Relaxed structures: Zn6S4SeTe

In Zn6S4SeTe, every Zn atom was replaced by Mg, Cu or Cd. Each began in the structure of Zn6S4SeTe, and the atoms and the lattice relaxed within its symmetry.

Zn6S4SeTe (P3m1), relaxed in PBE (VASP):
{"group": "P3m1", "cell": {"a": 3.97, "c": 19.515}, "sites": [["S", "1b", "1/3", "2/3", 0.2095], ["S", "1b", "1/3", "2/3", 0.5402], ["S", "1c", "2/3", "1/3", 0.0511], ["S", "1c", "2/3", "1/3", 0.6985], ["Se", "1a", 0, 0, 0.3755], ["Te", "1a", 0, 0, 0.8771], ["Zn", "1a", 0, 0, 0.0137], ["Zn", "1a", 0, 0, 0.5029], ["Zn", "1b", "1/3", "2/3", 0.3301], ["Zn", "1b", "1/3", "2/3", 0.6613], ["Zn", "1c", "2/3", "1/3", 0.1722], ["Zn", "1c", "2/3", "1/3", 0.8181]]}

Cu6S4SeTe (P3m1), relaxed in PBEsol (GPAW) (doubtful):
{"group": "P3m1", "cell": {"a": 3.685, "c": 18.844}, "sites": [["Cu", "1a", 0, 0, 0.0188], ["Cu", "1a", 0, 0, 0.5045], ["Cu", "1b", "1/3", "2/3", 0.3254], ["Cu", "1b", "1/3", "2/3", 0.6588], ["Cu", "1c", "2/3", "1/3", 0.172], ["Cu", "1c", "2/3", "1/3", 0.8114], ["S", "1b", "1/3", "2/3", 0.209], ["S", "1b", "1/3", "2/3", 0.5395], ["S", "1c", "2/3", "1/3", 0.0527], ["S", "1c", "2/3", "1/3", 0.696], ["Se", "1a", 0, 0, 0.3786], ["Te", "1a", 0, 0, 0.8834]]}

Cd6S4SeTe (P3m1), relaxed in PBE (VASP):
{"group": "P3m1", "cell": {"a": 4.3, "c": 21.187}, "sites": [["Cd", "1a", 0, 0, 0.0135], ["Cd", "1a", 0, 0, 0.5024], ["Cd", "1b", "1/3", "2/3", 0.3305], ["Cd", "1b", "1/3", "2/3", 0.661], ["Cd", "1c", "2/3", "1/3", 0.1724], ["Cd", "1c", "2/3", "1/3", 0.8186], ["S", "1b", "1/3", "2/3", 0.2091], ["S", "1b", "1/3", "2/3", 0.5397], ["S", "1c", "2/3", "1/3", 0.0505], ["S", "1c", "2/3", "1/3", 0.6984], ["Se", "1a", 0, 0, 0.3757], ["Te", "1a", 0, 0, 0.8782]]}
